Ba4SrO5 (I4/mmm)

The starting structure is that of BaO (Fm-3m), with 1/5 of the Ba replaced by Sr in one ordered arrangement.

Method
We optimised the atoms and lattice with plane-wave PBE in VASP, keeping the symmetry. We then ran the hybrid HSE06 (VASP) and SCAN (VASP) on the result. For comparison we relaxed it with the machine-learned potential SevenNet-0.

Computing times, on virtual CPUs of a shared server
Method | k-points | One run
PBE (VASP) | 6×6×6 | 3.4 min on 1 CPU
SCAN (VASP) | 6×6×6 | 7.2 min on 2 CPUs
HSE06 (VASP) | 3×3×3 | 4.3 min on 8 CPUs
SevenNet-0 | n/a | under 1 s on 1 CPU
One run is the wall time to compute the 10-atom cell from scratch, at fixed geometry with those k-points, plus any analysis of its bands, orbitals and charges, which differs between methods.

The HSE06 k-mesh misses a band edge, which was reached by a step of 0.16 eV along the PBE bands.

Properties
Band gap (eV): PBE gives 2.15, HSE06 gives 3.48, SCAN gives 2.47
Formation energy (eV/atom): PBE gives −2.512, SevenNet-0 gives −2.583
Volume per atom (Å³): PBE gives 21.32, SevenNet-0 gives 21.25
Bulk modulus (GPa): SevenNet-0 gives 66
Harmonic-mean hole mass (m_e): PBE gives 1.03

In PBE the gap is nearly direct; the valence edge is mainly O p; the conduction edge is mainly Ba d.

Stability
At 0 K, SevenNet-0 finds a vibration that is very soft or unstable.

Structure
The crystal is tetragonal (I4/mmm). Its primitive cell in POSCAR format:
Ba4SrO5
1.0
0 -3.9216 0
-3.9216 0 0
1.9608 -1.9608 -13.8629
O Sr Ba
5 1 4
Direct
0.5932 0.4068 0.8136
0 0 0
0.4068 0.5932 0.1864
0.7991 0.2009 0.4019
0.2009 0.7991 0.5981
0.5 0.5 0
0.6991 0.3009 0.6017
0.0962 0.9038 0.8075
0.9038 0.0962 0.1925
0.3009 0.6991 0.3983

Ba has 6 O at 2.67 to 2.94 Å; Sr has 6 O at 2.58 to 2.77 Å.